Relaxed structures: Hf2Ta3Mo3C8

One point defect at a time was put into Hf2Ta3Mo3C8: Mo-on-Ta antisite (site 2 of 3); Ta vacancy (site 3 of 3). The perfect cell has 32 atoms. Its lattice was held, and the atoms relaxed.

Hf2Ta3Mo3C8 (P1), relaxed in r2SCAN:
32
Lattice="0 -6.286 0 6.9457 -1.5715 0.055 0.4309 1.5715 8.1932" pbc="T T T"
C 2.298 -6.286 0.488
C 2.298 -3.143 0.488
Mo 4.508 -6.285 1.205
Mo 4.508 -3.142 1.205
C 6.659 -6.286 1.54
C 6.659 -3.143 1.54
Ta 1.908 -4.714 1.983
Ta 1.908 -1.571 1.983
C 4.001 -4.714 2.626
C 4.001 -1.571 2.626
Ta 6.167 -4.713 3.034
Ta 6.167 -1.57 3.034
C 1.481 -3.143 3.503
C 1.481 0 3.503
Ta 3.701 -6.286 4.11
Ta 3.701 -3.143 4.11
C 5.836 -6.286 4.616
C 5.836 -3.143 4.616
Hf 1.093 -4.715 5.098
Hf 1.093 -1.572 5.098
C 3.313 -4.714 5.65
C 3.313 -1.571 5.65
Hf 5.485 -4.715 6.309
Hf 5.485 -1.572 6.309
C 0.742 -3.143 6.665
C 0.742 0 6.665
Mo 2.785 -3.143 7.212
Mo 2.785 0 7.212
C 5.195 -3.143 7.867
C 5.195 0 7.867
Mo 0.584 -4.716 8.15
Mo 0.584 -1.573 8.15

Hf2Ta3Mo3C8 (P1), relaxed in PBEsol:
32
Lattice="0 -6.2525 0 6.8801 -1.5631 0.0512 0.4227 1.5631 8.1504" pbc="T T T"
C 2.267 -6.252 0.48
C 2.267 -3.126 0.48
Mo 4.436 -6.252 1.175
Mo 4.436 -3.125 1.175
C 6.58 -6.253 1.524
C 6.58 -3.127 1.524
Ta 1.888 -4.689 1.978
Ta 1.888 -1.563 1.978
C 3.973 -4.689 2.604
C 3.973 -1.563 2.604
Ta 6.119 -4.688 3.029
Ta 6.119 -1.562 3.029
C 1.464 -3.126 3.489
C 1.464 0 3.489
Ta 3.654 -6.253 4.084
Ta 3.654 -3.126 4.084
C 5.784 -6.253 4.592
C 5.784 -3.126 4.592
Hf 1.089 -4.69 5.084
Hf 1.089 -1.563 5.084
C 3.284 -4.689 5.628
C 3.284 -1.563 5.628
Hf 5.442 -4.69 6.253
Hf 5.442 -1.563 6.253
C 0.743 -3.126 6.645
C 0.743 0 6.645
Mo 2.788 -3.127 7.161
Mo 2.788 -0.001 7.161
C 5.131 -3.126 7.819
C 5.131 0 7.819
Mo 0.553 -4.69 8.117
Mo 0.553 -1.564 8.117

Hf2Ta3Mo3C8 (P1), relaxed in r2SCAN+D3(BJ)-ATM:
32
Lattice="0 -6.2754 0 6.9296 -1.5688 0.054 0.429 1.5688 8.1786" pbc="T T T"
C 2.292 -6.275 0.487
C 2.292 -3.137 0.487
Mo 4.493 -6.275 1.199
Mo 4.493 -3.137 1.199
C 6.643 -6.276 1.536
C 6.643 -3.138 1.536
Ta 1.904 -4.706 1.98
Ta 1.904 -1.569 1.98
C 3.992 -4.707 2.621
C 3.992 -1.569 2.621
Ta 6.154 -4.705 3.029
Ta 6.154 -1.568 3.029
C 1.477 -3.138 3.498
C 1.477 0 3.498
Ta 3.691 -6.275 4.102
Ta 3.691 -3.138 4.102
C 5.823 -6.275 4.608
C 5.823 -3.138 4.608
Hf 1.091 -4.707 5.091
Hf 1.091 -1.569 5.091
C 3.305 -4.706 5.64
C 3.305 -1.569 5.64
Hf 5.473 -4.707 6.295
Hf 5.473 -1.569 6.295
C 0.74 -3.138 6.654
C 0.74 0 6.654
Mo 2.782 -3.138 7.198
Mo 2.782 0 7.198
C 5.18 -3.138 7.851
C 5.18 0 7.851
Mo 0.579 -4.707 8.136
Mo 0.579 -1.57 8.136

A neutral Mo-on-Ta antisite (site 2 of 3) in Hf2Ta3Mo3C8 (P1), 32-atom cell, relaxed in r2SCAN (doubtful: the cells may differ in a second way, such as a distortion that only some of them made, so their differences needn't come from the stated change):
32
Lattice="0 -6.286 0 6.9457 -1.5715 0.055 0.4309 1.5715 8.1932" pbc="T T T"
Mo 0.054 -6.139 0.014
C 2.249 -6.275 0.466
C 2.271 -3.14 0.525
Mo 4.58 -6.349 1.147
Mo 4.516 -3.05 1.219
C 6.638 -3.14 1.549
C 6.668 -6.265 1.613
Ta 1.83 -1.536 1.944
Ta 1.884 -4.673 2.001
C 4.034 -4.693 2.579
C 4.005 -1.592 2.611
Ta 6.186 -4.739 3.083
Ta 6.174 -1.554 3.085
C 1.498 -3.139 3.524
C 1.485 -0.003 3.494
Mo 3.758 -6.32 3.909
Ta 3.671 -3.122 4.198
C 5.854 -6.29 4.62
C 5.838 -3.147 4.616
Hf 1.133 -4.729 5.126
Hf 1.122 -1.576 5.096
C 3.311 -4.717 5.633
C 3.33 -1.561 5.646
Hf 5.458 -4.728 6.262
Hf 5.512 -1.582 6.303
C 0.737 -3.145 6.631
C 0.79 -0.004 6.728
Mo 2.827 -0.15 7.172
Mo 2.771 -3.099 7.259
C 5.168 -0.001 7.833
C 5.191 -3.146 7.866
Mo 0.538 -1.687 8.163

A neutral Mo-on-Ta antisite (site 2 of 3) in Hf2Ta3Mo3C8 (P1), 32-atom cell, relaxed in r2SCAN+D3(BJ)-ATM (doubtful: the cells may differ in a second way, such as a distortion that only some of them made, so their differences needn't come from the stated change):
32
Lattice="0 -6.2754 0 6.9296 -1.5688 0.054 0.429 1.5688 8.1786" pbc="T T T"
Mo 0.051 -6.13 0.014
C 2.245 -6.265 0.466
C 2.266 -3.135 0.523
Mo 4.567 -6.338 1.142
Mo 4.502 -3.044 1.213
C 6.622 -3.135 1.544
C 6.652 -6.255 1.609
Ta 1.827 -1.536 1.942
Ta 1.881 -4.668 1.999
C 4.024 -4.687 2.574
C 3.995 -1.589 2.606
Ta 6.172 -4.73 3.077
Ta 6.161 -1.552 3.079
C 1.494 -3.134 3.518
C 1.48 -0.003 3.489
Mo 3.746 -6.313 3.908
Ta 3.661 -3.118 4.187
C 5.84 -6.279 4.613
C 5.825 -3.141 4.608
Hf 1.128 -4.72 5.118
Hf 1.12 -1.573 5.088
C 3.304 -4.711 5.624
C 3.323 -1.558 5.635
Hf 5.447 -4.718 6.249
Hf 5.498 -1.578 6.288
C 0.735 -3.14 6.62
C 0.787 -0.003 6.717
Mo 2.768 -3.094 7.245
Mo 2.826 -0.143 7.157
C 5.153 -0.001 7.816
C 5.175 -3.139 7.851
Mo 0.533 -1.682 8.149

A neutral Ta vacancy (site 3 of 3) in Hf2Ta3Mo3C8 (P1), 32-atom cell, relaxed in r2SCAN (doubtful: the cells may differ in a second way, such as a distortion that only some of them made, so their differences needn't come from the stated change):
31
Lattice="0 -6.286 0 6.9457 -1.5715 0.055 0.4309 1.5715 8.1932" pbc="T T T"
Mo 0.011 -0.138 0.013
C 2.191 -6.281 0.44
C 2.204 -3.148 0.517
Mo 4.732 -6.348 1.195
Mo 4.693 -3.102 1.167
C 6.633 -6.287 1.571
C 6.62 -3.126 1.643
Ta 1.79 -1.565 1.933
Ta 1.778 -4.744 1.968
C 4.096 -4.729 2.59
C 4.01 -1.579 2.563
Ta 6.234 -4.7 3.194
C 1.494 -3.147 3.512
C 1.624 0.015 3.503
Ta 3.741 -3.128 4.089
Ta 3.78 -0.043 4.055
C 5.822 -6.207 4.674
C 5.805 -3.209 4.666
Hf 1.086 -1.533 5.035
Hf 1.12 -4.737 5.063
C 3.307 -1.58 5.636
C 3.298 -4.704 5.665
Hf 5.492 -1.575 6.226
Hf 5.466 -4.711 6.35
C 0.752 0.013 6.623
C 0.789 -3.132 6.704
Mo 2.729 -3.069 7.229
Mo 2.782 -0.063 7.158
C 5.182 -3.127 7.895
C 5.164 -0.024 7.858
Mo 0.479 -1.441 8.133

A neutral Ta vacancy (site 3 of 3) in Hf2Ta3Mo3C8 (P1), 32-atom cell, relaxed in PBEsol (doubtful: the cells may differ in a second way, such as a distortion that only some of them made, so their differences needn't come from the stated change):
31
Lattice="0 -6.2525 0 6.8801 -1.5631 0.0512 0.4227 1.5631 8.1504" pbc="T T T"
Mo 6.879 -1.66 0.077
C 2.19 -6.25 0.44
C 2.196 -3.126 0.51
Mo 4.632 -6.319 1.179
Mo 4.602 -3.085 1.152
C 6.565 -6.263 1.561
C 6.546 -3.1 1.619
Ta 1.774 -1.553 1.942
Ta 1.777 -4.715 1.968
C 3.989 -1.568 2.549
C 4.035 -4.702 2.562
Ta 6.175 -4.684 3.134
C 1.485 -3.129 3.497
C 1.583 0.01 3.483
Ta 3.697 -3.11 4.061
Ta 3.732 -0.035 4.053
C 5.772 -6.188 4.637
C 5.755 -3.186 4.63
Hf 1.077 -1.535 5.026
Hf 1.105 -4.706 5.054
C 3.272 -4.683 5.638
C 3.276 -1.57 5.608
Hf 5.447 -1.567 6.187
Hf 5.426 -4.686 6.296
C 0.753 0.011 6.62
C 0.776 -3.12 6.675
Mo 2.784 -0.055 7.124
Mo 2.758 -3.053 7.17
C 5.109 -3.114 7.838
C 5.094 -0.02 7.803
Mo 0.464 -1.466 8.103

A neutral Ta vacancy (site 3 of 3) in Hf2Ta3Mo3C8 (P1), 32-atom cell, relaxed in r2SCAN+D3(BJ)-ATM (doubtful: the cells may differ in a second way, such as a distortion that only some of them made, so their differences needn't come from the stated change):
31
Lattice="0 -6.2754 0 6.9296 -1.5688 0.054 0.429 1.5688 8.1786" pbc="T T T"
Mo 0.009 -0.133 0.016
C 2.19 -6.27 0.44
C 2.202 -3.142 0.517
Mo 4.712 -6.338 1.191
Mo 4.675 -3.096 1.163
C 6.616 -6.278 1.568
C 6.602 -3.119 1.64
Ta 1.786 -1.561 1.933
Ta 1.775 -4.735 1.965
C 4.083 -4.721 2.584
C 4.002 -1.576 2.558
Ta 6.219 -4.694 3.181
C 1.491 -3.142 3.506
C 1.617 0.014 3.497
Ta 3.732 -3.123 4.08
Ta 3.769 -0.043 4.05
C 5.809 -6.199 4.664
C 5.792 -3.203 4.656
Hf 1.082 -1.532 5.027
Hf 1.117 -4.728 5.056
C 3.3 -1.577 5.626
C 3.291 -4.696 5.654
Hf 5.48 -1.573 6.213
Hf 5.454 -4.703 6.334
C 0.751 0.013 6.615
C 0.787 -3.127 6.692
Mo 2.78 -0.064 7.148
Mo 2.73 -3.062 7.214
C 5.148 -0.023 7.841
C 5.166 -3.122 7.877
Mo 0.476 -1.442 8.121
